Relaxed structures: Cu2CdSnTe4

One point defect at a time was put into Cu2CdSnTe4: Cu vacancy; Cd vacancy. The perfect cell has 32 atoms. Its lattice was held, and the atoms relaxed.

Cu2CdSnTe4 (I-42m), relaxed in WC (SIESTA):
{"group": "I-42m", "cell": {"a": 6.224, "c": 12.257}, "sites": [["Cd", "2a", 0, 0, 0], ["Cu", "4d", 0, 0.5, 0.25], ["Sn", "2b", 0, 0, 0.5], ["Te", "8i", 0.2487, 0.2487, 0.1435]]}

A neutral Cu vacancy in Cu2CdSnTe4 (I-42m), 32-atom cell, relaxed in r2SCAN (VASP):
{"group": "I-4", "cell": {"a": 8.846, "c": 24.75}, "sites": [["Cd", "8g", 0.2416, 0.7501, 0.6226], ["Cu", "2a", 0, 0, 0], ["Cu", "2c", 0, 0.5, 0.25], ["Cu", "2d", 0, 0.5, 0.75], ["Cu", "4e", 0, 0, 0.251], ["Cu", "4f", 0, 0.5, 0.5047], ["Sn", "8g", 0.2458, 0.7485, 0.8759], ["Te", "8g", 0.0008, 0.249, 0.804], ["Te", "8g", 0.0011, 0.2518, 0.0539], ["Te", "8g", 0.0037, 0.7491, 0.3052], ["Te", "8g", 0.0088, 0.2419, 0.5522]]}

A neutral Cu vacancy in Cu2CdSnTe4 (I-42m), 32-atom cell, relaxed in PBE (GPAW):
{"group": "I-4", "cell": {"a": 8.919, "c": 24.941}, "sites": [["Cd", "8g", 0.2414, 0.75, 0.6226], ["Cu", "2a", 0, 0, 0], ["Cu", "2c", 0, 0.5, 0.25], ["Cu", "2d", 0, 0.5, 0.75], ["Cu", "4e", 0, 0, 0.251], ["Cu", "4f", 0, 0.5, 0.5048], ["Sn", "8g", 0.2459, 0.7484, 0.876], ["Te", "8g", 0.0002, 0.252, 0.0537], ["Te", "8g", 0.0015, 0.2491, 0.804], ["Te", "8g", 0.0028, 0.7493, 0.3052], ["Te", "8g", 0.0081, 0.2413, 0.5518]]}

A neutral Cu vacancy in Cu2CdSnTe4 (I-42m), 32-atom cell, relaxed in WC (SIESTA):
{"group": "I-4", "cell": {"a": 8.802, "c": 24.515}, "sites": [["Cd", "8g", 0.2386, 0.7518, 0.6209], ["Cu", "2a", 0, 0, 0], ["Cu", "2c", 0, 0.5, 0.25], ["Cu", "2d", 0, 0.5, 0.75], ["Cu", "4e", 0, 0, 0.25], ["Cu", "4f", 0, 0.5, 0.5062], ["Sn", "8g", 0.2463, 0.7483, 0.8762], ["Te", "8g", 0.0009, 0.2501, 0.3045], ["Te", "8g", 0.0027, 0.7467, 0.0527], ["Te", "8g", 0.0066, 0.2502, 0.8043], ["Te", "8g", 0.0086, 0.2333, 0.5485]]}

A neutral Cd vacancy in Cu2CdSnTe4 (I-42m), 32-atom cell, relaxed in r2SCAN (VASP):
{"group": "I-4m2", "cell": {"a": 8.846, "c": 24.75}, "sites": [["Cd", "2b", 0, 0, 0.5], ["Cd", "2c", 0, 0.5, 0.25], ["Cd", "2d", 0, 0.5, 0.75], ["Cu", "16j", 0.2408, 0.2485, 0.1218], ["Sn", "4e", 0, 0, 0.2521], ["Sn", "4f", 0, 0.5, 0.0039], ["Te", "8i", 0, 0.2348, 0.0643], ["Te", "8i", 0, 0.2459, 0.8209], ["Te", "8i", 0, 0.2513, 0.3236], ["Te", "8i", 0, 0.256, 0.57]]}

A neutral Cd vacancy in Cu2CdSnTe4 (I-42m), 32-atom cell, relaxed in PBE (GPAW):
{"group": "I-4m2", "cell": {"a": 8.919, "c": 24.941}, "sites": [["Cd", "2b", 0, 0, 0.5], ["Cd", "2c", 0, 0.5, 0.25], ["Cd", "2d", 0, 0.5, 0.75], ["Cu", "16j", 0.2412, 0.249, 0.1219], ["Sn", "4e", 0, 0, 0.2518], ["Sn", "4f", 0, 0.5, 0.0039], ["Te", "8i", 0, 0.2349, 0.0647], ["Te", "8i", 0, 0.247, 0.8211], ["Te", "8i", 0, 0.252, 0.3235], ["Te", "8i", 0, 0.2551, 0.5701]]}

A neutral Cd vacancy in Cu2CdSnTe4 (I-42m), 32-atom cell, relaxed in WC (SIESTA):
{"group": "I-4m2", "cell": {"a": 8.802, "c": 24.515}, "sites": [["Cd", "2b", 0, 0, 0.5], ["Cd", "2c", 0, 0.5, 0.25], ["Cd", "2d", 0, 0.5, 0.75], ["Cu", "16j", 0.2391, 0.2476, 0.1211], ["Sn", "4e", 0, 0, 0.2533], ["Sn", "4f", 0, 0.5, 0.0043], ["Te", "8i", 0, 0.2236, 0.0621], ["Te", "8i", 0, 0.2486, 0.8216], ["Te", "8i", 0, 0.253, 0.5709], ["Te", "8i", 0, 0.2571, 0.3255]]}
